Computed properties of Bi3SbS4Te2 (Pm)

Bi3SbS4Te2 was derived from Bi2S2Te (R-3m) by replacing 25% of the Bi by Sb in an ordered pattern.

Structure relaxed by rVV10 in a DFT program. Relaxed separately: the hybrid HSE06+D3(BJ) and r2SCAN+D3(BJ).

Computing times, on virtual CPUs of a shared AMD EPYC server
Method | k-points | One run
rVV10 | 7×4×3 | 82 s on 1 CPU
r2SCAN+D3(BJ) | 7×4×3 | 53 s on 1 CPU
HSE06+D3(BJ) | 4×2×2 | 98 s on 1 CPU
One run is the wall time to compute the 10-atom cell from scratch, at fixed geometry with those k-points, plus any analysis of its bands, orbitals and charges, which differs between methods. Semilocal runs correct the energies, forces and stresses of HSE06+D3(BJ) for a coarse k-mesh, and a single run's time leaves them out.

Spin-orbit coupling is left out of the properties listed below, though the crystal holds Bi, Sb and Te. The formation energy's elemental references include the S8 molecule. HSE06+D3(BJ): In tests on layered crystals, this functional made a layer's own lattice about 1% too small, and put the layers about 3% too close. The HSE06+D3(BJ) k-mesh is coarse, which can put its gap about 0.05 eV off. The geometry comes from the rVV10 functional, which tends to make lattice constants too large, by up to about 3%.

The crystal is monoclinic (Pm). Its primitive cell in fractional coordinates:
a, b, c = 4.208, 7.288, 9.881 Å; α, β, γ = 104.11°, 90°, 90°
S 0 0.788 0.3693
S 0.5 0.2933 0.3761
S 0 0.1983 0.6313
S 0.5 0.7256 0.6313
Te 0 0.0023 0.9957
Te 0.5 0.4982 0.9983
Sb 0.5 0.0833 0.7635
Bi 0 0.5956 0.7784
Bi 0.5 0.9032 0.2194
Bi 0 0.4123 0.2368

At 0 K, rVV10 finds no imaginary vibration at the zone centre.

Property | rVV10 | HSE06+D3(BJ) | r2SCAN+D3(BJ)
Band gap (eV) | 0.83 | 1.42 | 1.21
Formation energy (eV/atom) | −0.312 | −0.315 | −0.315
Volume per atom (Å³) | 29.39 | 26.79 | 28.45
Bulk modulus (GPa) | 35 | 41 | 32
Harmonic-mean electron mass (m_e) | n/a | 0.185 | 0.202
Harmonic-mean hole mass (m_e) | 0.73 | n/a | n/a

In rVV10 the gap is nearly direct in this ordered cell; the valence edge is mainly S p; the conduction edge is mainly Bi p and Sb p.